Computed properties of Ba2Fe4P3Br3 (Amm2)

The starting structure is that of BaFe2S3 (Cmcm), with S replaced by equal parts of P and Br in one ordered arrangement.

The geometry is from PBEsol (VASP, 520 eV cutoff) under symmetry constraints. Values from the machine-learned potential PET-OMat-S follow a separate relaxation.

Computing times, on virtual CPUs of a shared server
Method | k-points | One run
PBEsol (VASP) | 6×5×5 | 3.2 min on 16 CPUs
PET-OMat-S | n/a | under 1 s on 1 CPU
One run is the wall time to compute the 12-atom cell from scratch, at fixed geometry with those k-points, plus any analysis of its bands, orbitals and charges, which differs between methods.

The density of states is a broadened average over interpolated bands, and can be 20% or more from the value at the Fermi level itself. The formation energy's elemental references include the Br2 molecule and orthorhombic P. Bulk Ba2Fe4P3Br3 was computed with parallel spins. At its relaxed geometry under PBEsol, one antiparallel start ends about 150 meV per magnetic atom higher, and no other order was tried. The k-mesh alone can make changes of about 3% in the density of states, so its trend here is hardly resolved.

The crystal is orthorhombic (Amm2). Its primitive cell in POSCAR format:
Ba2Fe4P3Br3
1.0
5.1749 0 0
0 3.8508 6.6479
0 -3.8508 6.6479
P Fe Br Ba
3 4 3 2
Direct
0 0.7494 0.4491
0 0.4491 0.7494
0.5 0.1268 0.1268
0.75 0.1785 0.8627
0.75 0.8627 0.1785
0.25 0.8627 0.1785
0.25 0.1785 0.8627
0.5 0.1631 0.5863
0.5 0.5863 0.1631
0 0.8808 0.8808
0.5 0.6985 0.6985
0 0.2635 0.2635

Property | PBEsol | PET-OMat-S
Formation energy (eV/atom) | −0.662 | −0.636
Spin moment per atom (μB) | 0.87 | n/a
Volume per atom (Å³) | 22.08 | 23.81
Bulk modulus (GPa) | n/a | 32
Density of states within 0.4 eV of E_F (states/eV per atom) | 0.65 | n/a

It has no band gap in PBEsol, and the states at the Fermi level are mainly Fe d.

At 0 K, PET-OMat-S finds no imaginary vibration in a supercell of 24 atoms.